LiGdPt6O8 (Pm-3)

The starting structure is that of NaYPd6O8 (Pm-3), with Y replaced by Gd, Na replaced by Li, and Pd replaced by Pt.

VASP relaxed the atoms and the lattice in PBE+U, with PBE PAW potentials (Li_sv, O, Gd, Pt), a 520 eV cutoff, Gaussian smearing of 0.05 eV, U = 6 eV on Gd f and 4×4×4 k-points along the computed cell's own vectors. The spins are collinear and spin–orbit coupling is left out, so no moment has an orbital part. An atom's moment is the part within a sphere round it, so the atoms' moments needn't add up to the cell's.

Computing times, on virtual CPUs of a shared server
Method | k-points | Work | Runs | Total CPU time
PBE+U (VASP) | 4×4×4 | 1 cell of 16 atoms, relaxed | 2 | 11 min
A total includes any relaxation, mostly from another method's geometry, and further runs for band edges, spin states, other properties or references, whose cells and meshes can differ.

The PBE+U formation energy is against the pure elements, each relaxed by the same method. It includes the fitted corrections of Wang et al. (2021) that the Materials Project uses: −0.687 eV for each O. In a test on known compounds, such values lay typically 0.05 eV per atom from measured enthalpies, and over 0.18 in one case of ten. It doesn't show whether the crystal is stable against other compounds.

The crystal is cubic (Pm-3). Its 16-atom cell in JSON:
{"lattice_angstrom": [[5.8398, 0.0, 0.0], [0.0, 5.8398, 0.0], [0.0, 0.0, 5.8398]], "species": ["Li", "O", "O", "O", "O", "O", "O", "O", "O", "Gd", "Pt", "Pt", "Pt", "Pt", "Pt", "Pt"], "fractional": [[0.5, 0.5, 0.5], [0.2464, 0.2464, 0.2464], [0.7536, 0.7536, 0.7536], [0.7536, 0.7536, 0.2464], [0.7536, 0.2464, 0.7536], [0.2464, 0.2464, 0.7536], [0.2464, 0.7536, 0.2464], [0.2464, 0.7536, 0.7536], [0.7536, 0.2464, 0.2464], [0.0, 0.0, 0.0], [0.253, 0.0, 0.5], [0.747, 0.0, 0.5], [0.5, 0.253, 0.0], [0.5, 0.747, 0.0], [0.0, 0.5, 0.253], [0.0, 0.5, 0.747]]}

Spin moments in μB, in the same order of atoms:
PBE+U: 0.00 0.00 0.00 0.00 0.00 0.00 0.00 0.00 0.00 6.84 0.00 0.00 0.00 0.00 0.00 0.00

Property | Method and value
Net spin moment of the 16-atom cell | PBE+U gives 6.98 μB
Formation energy | PBE+U gives −1.326 eV/atom
Volume | PBE+U gives 12.45 Å³ per atom

In PBE+U the state given has parallel spins, and no gap or one of under 0.1 eV. Its spins started with sizes of 7 μB on Gd. The crystal was relaxed from a start with parallel spins. No other order was tried, so the true one is left open. The relaxation kept the symmetry of the atoms and their starting spins. Any distortions of under 0.02 Å were then averaged out.